Relaxed structures: Mo

The amount of Pb in Mo was varied, by putting it in place of one Mo atom in cells of 54, 32 and 16 atoms. In each cell the atoms and the lattice relaxed.

Pb substituting for Mo in Mo (Im-3m), 1.85% Pb, relaxed in PBE (Quantum ESPRESSO):
{"group": "Pm-3m", "cell": {"a": 9.509}, "sites": [["Mo", "1b", 0.5, 0.5, 0.5], ["Mo", "6e", 0, 0, 0.3348], ["Mo", "6f", 0.1662, 0.5, 0.5], ["Mo", "8g", 0.1722, 0.1722, 0.1722], ["Mo", "8g", 0.334, 0.334, 0.334], ["Mo", "12i", 0, 0.3344, 0.3344], ["Mo", "12j", 0.1669, 0.1669, 0.5], ["Pb", "1a", 0, 0, 0]]}

Pb substituting for Mo in Mo (Im-3m), 3.12% Pb, relaxed in PBE (Quantum ESPRESSO):
{"group": "Fm-3m", "cell": {"a": 12.707}, "sites": [["Mo", "4b", 0, 0, 0.5], ["Mo", "8c", 0.25, 0.25, 0.25], ["Mo", "24d", 0, 0.25, 0.25], ["Mo", "24e", 0, 0, 0.2513], ["Mo", "32f", 0.1241, 0.1241, 0.3759], ["Mo", "32f", 0.1294, 0.1294, 0.1294], ["Pb", "4a", 0, 0, 0]]}

Pb substituting for Mo in Mo (Im-3m), 6.25% Pb, relaxed in PBE (Quantum ESPRESSO):
{"group": "Pm-3m", "cell": {"a": 6.382}, "sites": [["Mo", "1b", 0.5, 0.5, 0.5], ["Mo", "3c", 0, 0.5, 0.5], ["Mo", "3d", 0, 0, 0.5], ["Mo", "8g", 0.2567, 0.2567, 0.2567], ["Pb", "1a", 0, 0, 0]]}
